Relaxed structures: Sc4C2F3

In a sheet of Sc4C2F3, one C atom in 8 was replaced by B, N or P. All runs used one cell of 36 atoms, in which the atoms and the in-plane lattice relaxed.

A sheet of Sc4C2F3, relaxed in r2SCAN:
36
Lattice="6.5682 0 0 -3.2841 5.6882 0 0 0 23.3515" pbc="T T F"
F 1.642 0.948 6.532
F 4.926 0.948 6.532
F 0 3.792 6.532
F 3.284 3.792 6.532
Sc 0 0 7.661
Sc 3.284 0 7.661
Sc -1.642 2.844 7.661
Sc 1.642 2.844 7.661
C 0 1.896 8.967
C 3.284 1.896 8.967
C -1.642 4.74 8.967
C 1.642 4.74 8.967
Sc 1.642 0.948 10.097
Sc 4.926 0.948 10.097
Sc 0 3.792 10.097
Sc 3.284 3.792 10.097
F 0 0 11.676
F 3.284 0 11.676
F -1.642 2.844 11.676
F 1.642 2.844 11.676
Sc 0 1.896 13.255
Sc 3.284 1.896 13.255
Sc -1.642 4.74 13.255
Sc 1.642 4.74 13.255
C 1.642 0.948 14.384
C 4.926 0.948 14.384
C 0 3.792 14.384
C 3.284 3.792 14.384
Sc 0 0 15.691
Sc 3.284 0 15.691
Sc -1.642 2.844 15.691
Sc 1.642 2.844 15.691
F 0 1.896 16.82
F 3.284 1.896 16.82
F -1.642 4.74 16.82
F 1.642 4.74 16.82

A sheet of Sc4C2F3, relaxed in PBEsol:
36
Lattice="6.5158 0 0 -3.2579 5.6429 0 0 0 23.3515" pbc="T T F"
F 1.629 0.94 6.554
F 4.887 0.94 6.554
F 0 3.762 6.554
F 3.258 3.762 6.554
Sc 0 0 7.683
Sc 3.258 0 7.683
Sc -1.629 2.821 7.683
Sc 1.629 2.821 7.683
C 0 1.881 8.982
C 3.258 1.881 8.982
C -1.629 4.702 8.982
C 1.629 4.702 8.982
Sc 1.629 0.94 10.113
Sc 4.887 0.94 10.113
Sc 0 3.762 10.113
Sc 3.258 3.762 10.113
F 0 0 11.676
F 3.258 0 11.676
F -1.629 2.821 11.676
F 1.629 2.821 11.676
Sc 0 1.881 13.238
Sc 3.258 1.881 13.238
Sc -1.629 4.702 13.238
Sc 1.629 4.702 13.238
C 1.629 0.94 14.369
C 4.887 0.94 14.369
C 0 3.762 14.369
C 3.258 3.762 14.369
Sc 0 0 15.668
Sc 3.258 0 15.668
Sc -1.629 2.821 15.668
Sc 1.629 2.821 15.668
F 0 1.881 16.797
F 3.258 1.881 16.797
F -1.629 4.702 16.797
F 1.629 4.702 16.797

A sheet of Sc4C2F3, relaxed in r2SCAN+D3(BJ)-ATM:
36
Lattice="6.5508 0 0 -3.2754 5.6732 0 0 0 23.3515" pbc="T T F"
F 1.638 0.946 6.547
F 4.913 0.946 6.547
F 0 3.782 6.547
F 3.275 3.782 6.547
Sc 0 0 7.678
Sc 3.275 0 7.678
Sc -1.638 2.837 7.678
Sc 1.638 2.837 7.678
C 0 1.891 8.983
C 3.275 1.891 8.983
C -1.638 4.728 8.983
C 1.638 4.728 8.983
Sc 1.638 0.946 10.113
Sc 4.913 0.946 10.113
Sc 0 3.782 10.113
Sc 3.275 3.782 10.113
F 0 0 11.676
F 3.275 0 11.676
F -1.638 2.837 11.676
F 1.638 2.837 11.676
Sc 0 1.891 13.239
Sc 3.275 1.891 13.239
Sc -1.638 4.728 13.239
Sc 1.638 4.728 13.239
C 1.638 0.946 14.369
C 4.913 0.946 14.369
C 0 3.782 14.369
C 3.275 3.782 14.369
Sc 0 0 15.674
Sc 3.275 0 15.674
Sc -1.638 2.837 15.674
Sc 1.638 2.837 15.674
F 0 1.891 16.805
F 3.275 1.891 16.805
F -1.638 4.728 16.805
F 1.638 4.728 16.805

B substituting for C in a sheet of Sc4C2F3, 1 in 8, relaxed in r2SCAN:
36
Lattice="6.6066 0 0 -3.3033 5.7214 0 0 0 23.3515" pbc="T T F"
F 1.669 0.943 6.522
F 4.937 0.943 6.522
F 0 3.834 6.522
F 3.303 3.814 6.509
Sc 1.659 2.865 7.627
Sc 4.947 2.865 7.627
Sc 3.303 5.713 7.627
Sc 3.303 0 7.653
B 0 1.907 9.003
C 3.303 1.904 8.954
C -1.649 4.769 8.954
C 1.649 4.769 8.954
Sc 1.682 0.936 10.116
Sc 4.925 0.936 10.116
Sc 0 3.849 10.116
Sc 3.303 3.814 10.067
F 3.303 0 11.656
F 1.793 2.942 11.722
F 4.814 2.942 11.722
F 3.303 5.558 11.722
Sc 0 1.907 13.252
Sc 3.303 1.927 13.261
Sc -1.669 4.758 13.261
Sc 1.669 4.758 13.261
C 1.647 0.956 14.379
C 4.959 0.956 14.379
C 0 3.809 14.379
C 3.303 3.814 14.42
Sc 0 0 15.695
Sc 3.303 0 15.682
Sc -1.652 2.861 15.695
Sc 1.652 2.861 15.695
F 0 1.907 16.817
F 3.303 1.896 16.813
F -1.642 4.773 16.813
F 1.642 4.773 16.813

B substituting for C in a sheet of Sc4C2F3, 1 in 8, relaxed in PBEsol:
36
Lattice="6.5509 0 0 -3.2754 5.6732 0 0 0 23.3515" pbc="T T F"
F 1.653 0.937 6.544
F 4.898 0.937 6.544
F 0 3.8 6.544
F 3.275 3.782 6.528
Sc 1.648 2.842 7.647
Sc 4.903 2.842 7.647
Sc 3.275 5.662 7.647
Sc 3.275 0 7.675
B 0 1.891 9.015
C 3.275 1.888 8.968
C -1.635 4.729 8.968
C 1.635 4.729 8.968
Sc 1.67 0.927 10.135
Sc 4.881 0.927 10.135
Sc 0 3.819 10.135
Sc 3.275 3.782 10.082
F 3.275 0 11.657
F 1.763 2.909 11.718
F 4.788 2.909 11.718
F 3.275 5.529 11.718
Sc 0 1.891 13.235
Sc 3.275 1.909 13.247
Sc -1.653 4.719 13.247
Sc 1.653 4.719 13.247
C 1.633 0.948 14.367
C 4.917 0.948 14.367
C 0 3.777 14.367
C 3.275 3.782 14.401
Sc 0 0.001 15.673
Sc 3.275 0 15.662
Sc -1.637 2.836 15.673
Sc 1.637 2.836 15.673
F 0 1.891 16.796
F 3.275 1.882 16.792
F -1.63 4.732 16.792
F 1.63 4.732 16.792

B substituting for C in a sheet of Sc4C2F3, 1 in 8, relaxed in r2SCAN+D3(BJ)-ATM:
36
Lattice="6.5879 0 0 -3.294 5.7053 0 0 0 23.3515" pbc="T T F"
F 1.664 0.941 6.537
F 4.924 0.941 6.537
F 0 3.823 6.537
F 3.294 3.804 6.523
Sc 1.654 2.857 7.643
Sc 4.934 2.857 7.643
Sc 3.294 5.697 7.643
Sc 3.294 0 7.67
B 0 1.902 9.018
C 3.294 1.898 8.969
C -1.644 4.756 8.969
C 1.644 4.756 8.969
Sc 1.676 0.934 10.132
Sc 4.912 0.934 10.132
Sc 0 3.837 10.132
Sc 3.294 3.804 10.08
F 3.294 0 11.66
F 1.783 2.931 11.718
F 4.805 2.931 11.718
F 3.294 5.548 11.718
Sc 0 1.902 13.235
Sc 3.294 1.92 13.247
Sc -1.663 4.745 13.247
Sc 1.663 4.745 13.247
C 1.643 0.953 14.365
C 4.945 0.953 14.365
C 0 3.798 14.365
C 3.294 3.804 14.405
Sc 0 0 15.679
Sc 3.294 0 15.667
Sc -1.647 2.853 15.679
Sc 1.647 2.853 15.679
F 0 1.902 16.803
F 3.294 1.891 16.799
F -1.638 4.76 16.799
F 1.638 4.76 16.799

N substituting for C in a sheet of Sc4C2F3, 1 in 8, relaxed in r2SCAN:
36
Lattice="6.562 0 0 -3.281 5.6829 0 0 0 23.3515" pbc="T T F"
F 1.622 0.958 6.556
F 4.94 0.958 6.556
F 0 3.767 6.556
F 3.281 3.789 6.554
Sc 3.281 0 7.676
Sc 1.649 2.846 7.695
Sc 4.913 2.846 7.695
Sc 3.281 5.674 7.695
N 0 1.894 8.93
C 3.281 1.896 8.981
C -1.642 4.735 8.981
C 1.642 4.735 8.981
Sc 1.627 0.955 10.1
Sc 4.935 0.955 10.1
Sc 0 3.773 10.1
Sc 3.281 3.789 10.139
F 0 0.276 11.622
F -1.402 2.704 11.622
F 1.402 2.704 11.622
F 3.281 0 11.709
Sc 3.281 1.908 13.23
Sc -1.652 4.729 13.23
Sc 1.652 4.729 13.23
Sc 0 1.894 13.258
C 1.645 0.945 14.378
C 4.917 0.945 14.378
C 0 3.793 14.378
C 3.281 3.789 14.395
Sc 0 0 15.687
Sc 3.281 0 15.672
Sc -1.64 2.841 15.687
Sc 1.64 2.841 15.687
F 0 1.894 16.819
F 3.281 1.887 16.809
F -1.635 4.739 16.809
F 1.635 4.739 16.809

N substituting for C in a sheet of Sc4C2F3, 1 in 8, relaxed in PBEsol:
36
Lattice="6.5005 0 0 -3.2502 5.6296 0 0 0 23.3515" pbc="T T F"
F 1.607 0.949 6.57
F 4.893 0.949 6.57
F 0 3.732 6.57
F 3.25 3.753 6.571
Sc 3.25 0 7.691
Sc 1.631 2.818 7.714
Sc 4.869 2.818 7.714
Sc 3.25 5.622 7.714
N 0 1.877 8.958
C 3.25 1.879 8.99
C -1.628 4.69 8.99
C 1.628 4.69 8.99
Sc 1.617 0.943 10.11
Sc 4.883 0.943 10.11
Sc 0 3.744 10.11
Sc 3.25 3.753 10.145
F 0 0.166 11.641
F -1.482 2.732 11.641
F 1.482 2.732 11.641
F 3.25 0 11.687
Sc 0 1.877 13.242
Sc 3.25 1.873 13.224
Sc -1.622 4.693 13.224
Sc 1.622 4.693 13.224
C 1.629 0.936 14.368
C 4.871 0.936 14.368
C 0 3.758 14.368
C 3.25 3.753 14.354
Sc 0 0.001 15.663
Sc 3.25 0 15.663
Sc -1.625 2.814 15.663
Sc 1.625 2.814 15.663
F 0 1.877 16.796
F 3.25 1.88 16.793
F -1.628 4.69 16.793
F 1.628 4.69 16.793

N substituting for C in a sheet of Sc4C2F3, 1 in 8, relaxed in r2SCAN+D3(BJ)-ATM:
36
Lattice="6.5414 0 0 -3.2707 5.665 0 0 0 23.3515" pbc="T T F"
F 1.616 0.955 6.568
F 4.925 0.955 6.568
F 0 3.754 6.568
F 3.271 3.777 6.566
Sc 3.271 0 7.689
Sc 1.643 2.837 7.71
Sc 4.898 2.837 7.71
Sc 3.271 5.656 7.71
N 0 1.888 8.948
C 3.271 1.89 8.994
C -1.637 4.72 8.994
C 1.637 4.72 8.994
Sc 1.625 0.95 10.112
Sc 4.916 0.95 10.112
Sc 0 3.765 10.112
Sc 3.271 3.777 10.154
F 0 0.241 11.63
F -1.426 2.712 11.63
F 1.426 2.712 11.63
F 3.271 0 11.7
Sc 0 1.888 13.246
Sc 3.271 1.898 13.217
Sc -1.643 4.716 13.217
Sc 1.643 4.716 13.217
C 1.64 0.942 14.365
C 4.901 0.942 14.365
C 0 3.782 14.365
C 3.271 3.777 14.372
Sc 0 0 15.67
Sc 3.271 0 15.659
Sc -1.635 2.832 15.67
Sc 1.635 2.832 15.67
F 0 1.888 16.805
F 3.271 1.884 16.797
F -1.632 4.723 16.797
F 1.632 4.723 16.797

P substituting for C in a sheet of Sc4C2F3, 1 in 8, relaxed in r2SCAN:
36
Lattice="6.6661 0 0 -3.333 5.773 0 0 0 23.3515" pbc="T T F"
F 3.333 3.849 6.4
F 1.717 0.933 6.505
F 4.949 0.933 6.505
F 0 3.907 6.505
Sc 3.333 0 7.638
Sc 1.746 2.932 7.585
Sc 4.92 2.932 7.585
Sc 3.333 5.681 7.585
C 3.333 1.927 8.939
C -1.669 4.809 8.939
C 1.669 4.809 8.939
P 0 1.924 8.981
Sc 3.333 3.849 10.073
Sc 1.802 0.884 10.174
Sc 4.864 0.884 10.174
Sc 0 4.005 10.174
F 3.333 0 11.631
F 1.906 3.025 11.743
F 4.76 3.025 11.743
F 3.333 5.497 11.743
Sc 0 1.924 13.272
Sc 3.333 1.966 13.28
Sc -1.703 4.79 13.28
Sc 1.703 4.79 13.28
C 1.661 0.965 14.383
C 5.005 0.965 14.383
C 0 3.843 14.383
C 3.333 3.849 14.458
Sc 3.333 0 15.68
Sc 1.668 2.887 15.707
Sc 4.998 2.887 15.707
Sc 3.333 5.772 15.707
F 0 1.924 16.816
F 3.333 1.904 16.81
F -1.649 4.821 16.81
F 1.649 4.821 16.81

P substituting for C in a sheet of Sc4C2F3, 1 in 8, relaxed in PBEsol:
36
Lattice="6.6046 0 0 -3.3023 5.7198 0 0 0 23.3515" pbc="T T F"
F 3.302 3.813 6.419
F 1.693 0.929 6.526
F 4.912 0.929 6.526
F 0 3.861 6.526
Sc 1.73 2.906 7.606
Sc 4.874 2.906 7.606
Sc 3.302 5.628 7.606
Sc 3.302 0 7.662
P 0 1.907 9.003
C 3.302 1.911 8.951
C -1.655 4.764 8.951
C 1.655 4.764 8.951
Sc 3.302 3.813 10.084
Sc 1.792 0.872 10.187
Sc 4.813 0.872 10.187
Sc 0 3.976 10.187
F 3.302 0 11.659
F 1.832 2.964 11.736
F 4.773 2.964 11.736
F 3.302 5.511 11.736
Sc 0 1.907 13.254
Sc 3.302 1.939 13.266
Sc -1.679 4.75 13.266
Sc 1.679 4.75 13.266
C 1.645 0.957 14.374
C 4.959 0.957 14.374
C 0 3.806 14.374
C 3.302 3.813 14.429
Sc 0 -0.001 15.683
Sc 3.302 0 15.664
Sc -1.652 2.86 15.683
Sc 1.652 2.86 15.683
F 0 1.907 16.795
F 3.302 1.891 16.79
F -1.638 4.774 16.79
F 1.638 4.774 16.79

P substituting for C in a sheet of Sc4C2F3, 1 in 8, relaxed in r2SCAN+D3(BJ)-ATM:
36
Lattice="6.6441 0 0 -3.322 5.754 0 0 0 23.3515" pbc="T T F"
F 3.322 3.836 6.412
F 1.708 0.932 6.518
F 4.936 0.932 6.518
F 0 3.89 6.518
Sc 1.739 2.922 7.6
Sc 4.905 2.922 7.6
Sc 3.322 5.664 7.6
Sc 3.322 0 7.656
P 0 1.918 9.001
C 3.322 1.922 8.952
C -1.664 4.793 8.952
C 1.664 4.793 8.952
Sc 3.322 3.836 10.083
Sc 1.798 0.88 10.188
Sc 4.846 0.88 10.188
Sc 0 3.994 10.188
F 3.322 0 11.654
F 1.873 2.999 11.737
F 4.771 2.999 11.737
F 3.322 5.509 11.737
Sc 0 1.918 13.253
Sc 3.322 1.954 13.266
Sc -1.692 4.777 13.266
Sc 1.692 4.777 13.266
C 1.655 0.962 14.37
C 4.989 0.962 14.37
C 0 3.829 14.37
C 3.322 3.836 14.438
Sc 3.322 0 15.668
Sc -1.662 2.877 15.69
Sc 1.662 2.877 15.69
Sc -3.322 5.753 15.69
F 0 1.918 16.803
F 3.322 1.899 16.798
F -1.645 4.804 16.798
F 1.645 4.804 16.798
